Relaxed structures: YCu3Al2

One point defect at a time was put into YCu3Al2: Al-on-Cu antisite; Y interstitial. The perfect cell has 54 atoms. Its lattice was held, and the atoms relaxed.

YCu3Al2 (P6/mmm), relaxed in PBEsol:
{"group": "P6/mmm", "cell": {"a": 5.218, "c": 3.936}, "sites": [["Al", "2c", "1/3", "2/3", 0], ["Cu", "3g", 0, 0.5, 0.5], ["Y", "1a", 0, 0, 0]]}

A neutral Al-on-Cu antisite in YCu3Al2 (P6/mmm), 54-atom cell, relaxed in r2SCAN:
{"group": "Cmmm", "cell": {"a": 9.096, "b": 15.755, "c": 11.834}, "sites": [["Al", "2a", 0, 0, 0], ["Al", "4h", 0.1672, 0, 0.5], ["Al", "8o", 0.1749, 0, 0.1736], ["Al", "8q", 0.1658, 0.3323, 0.5], ["Al", "16r", 0.1662, 0.3332, 0.1664], ["Cu", "4e", 0.25, 0.25, 0], ["Cu", "4i", 0, 0.3338, 0], ["Cu", "4k", 0, 0, 0.3338], ["Cu", "8m", 0.25, 0.25, 0.333], ["Cu", "8n", 0, 0.3326, 0.3331], ["Cu", "8p", 0.2464, 0.0831, 0], ["Cu", "16r", 0.2483, 0.4157, 0.3352], ["Y", "2c", 0, 0.5, 0.5], ["Y", "4j", 0, 0.1659, 0.5], ["Y", "4l", 0, 0.5, 0.1641], ["Y", "8n", 0, 0.1659, 0.1679]]}

A neutral Al-on-Cu antisite in YCu3Al2 (P6/mmm), 54-atom cell, relaxed in PBEsol:
{"group": "Cmmm", "cell": {"a": 9.039, "b": 15.655, "c": 11.807}, "sites": [["Al", "2c", 0, 0.5, 0.5], ["Al", "4g", 0.1671, 0.5, 0], ["Al", "8o", 0.175, 0.5, 0.3265], ["Al", "8p", 0.1657, 0.1677, 0], ["Al", "16r", 0.1662, 0.1668, 0.3336], ["Cu", "4f", 0.25, 0.25, 0.5], ["Cu", "4j", 0, 0.1662, 0.5], ["Cu", "4l", 0, 0.5, 0.1662], ["Cu", "8m", 0.25, 0.25, 0.167], ["Cu", "8n", 0, 0.1674, 0.1669], ["Cu", "8q", 0.2468, 0.4169, 0.5], ["Cu", "16r", 0.2482, 0.0843, 0.1647], ["Y", "2a", 0, 0, 0], ["Y", "4i", 0, 0.3341, 0], ["Y", "4k", 0, 0, 0.3359], ["Y", "8n", 0, 0.3341, 0.3317]]}

A neutral Y interstitial in YCu3Al2 (P6/mmm), 54-atom cell, relaxed in r2SCAN:
{"group": "Amm2", "cell": {"a": 11.834, "b": 15.755, "c": 9.096}, "sites": [["Al", "2b", 0.5, 0, 0.3383], ["Al", "2b", 0.5, 0, 0.6658], ["Al", "4c", 0.1646, 0, 0.6762], ["Al", "4c", 0.1664, 0, 0.3253], ["Al", "4e", 0.5, 0.1678, 0.8329], ["Al", "4e", 0.5, 0.1686, 0.1689], ["Al", "8f", 0.1646, 0.1613, 0.8384], ["Al", "8f", 0.1659, 0.1621, 0.162], ["Cu", "2a", 0, 0, 0.495], ["Cu", "4c", 0.3307, 0, 0.5022], ["Cu", "4d", 0, 0.0848, 0.2556], ["Cu", "4d", 0, 0.1011, 0.7016], ["Cu", "4d", 0, 0.1849, 0.0033], ["Cu", "4d", 0, 0.2462, 0.2562], ["Cu", "8f", 0.3306, 0.2491, 0.7496], ["Cu", "8f", 0.3365, 0.086, 0.7426], ["Cu", "8f", 0.3366, 0.173, 0.0003], ["Cu", "8f", 0.3368, 0.0871, 0.2617], ["Y", "2a", 0, 0, 0.9592], ["Y", "2b", 0.5, 0, 0.0028], ["Y", "4c", 0.2469, 0, 0.0054], ["Y", "4e", 0.5, 0.1667, 0.5009], ["Y", "8f", 0.1758, 0.1669, 0.498]]}

A neutral Y interstitial in YCu3Al2 (P6/mmm), 54-atom cell, relaxed in PBEsol:
{"group": "Amm2", "cell": {"a": 11.807, "b": 15.655, "c": 9.039}, "sites": [["Al", "2b", 0.5, 0, 0.3339], ["Al", "2b", 0.5, 0, 0.6618], ["Al", "4c", 0.1637, 0, 0.3242], ["Al", "4c", 0.1667, 0, 0.6753], ["Al", "4e", 0.5, 0.1676, 0.1673], ["Al", "4e", 0.5, 0.1686, 0.8313], ["Al", "8f", 0.1641, 0.1615, 0.1614], ["Al", "8f", 0.1661, 0.1619, 0.8378], ["Cu", "2a", 0, 0, 0.5056], ["Cu", "4c", 0.3305, 0, 0.498], ["Cu", "4d", 0, 0.0851, 0.7431], ["Cu", "4d", 0, 0.1018, 0.2996], ["Cu", "4d", 0, 0.1861, 0.9954], ["Cu", "4d", 0, 0.2455, 0.7418], ["Cu", "8f", 0.3304, 0.2491, 0.2505], ["Cu", "8f", 0.3361, 0.0864, 0.2588], ["Cu", "8f", 0.3364, 0.1737, 0.9999], ["Cu", "8f", 0.3368, 0.0874, 0.7378], ["Y", "2a", 0, 0, 0.0382], ["Y", "2b", 0.5, 0, 0.9969], ["Y", "4c", 0.2484, 0, 0.9962], ["Y", "4e", 0.5, 0.1667, 0.4994], ["Y", "8f", 0.1761, 0.1668, 0.5018]]}
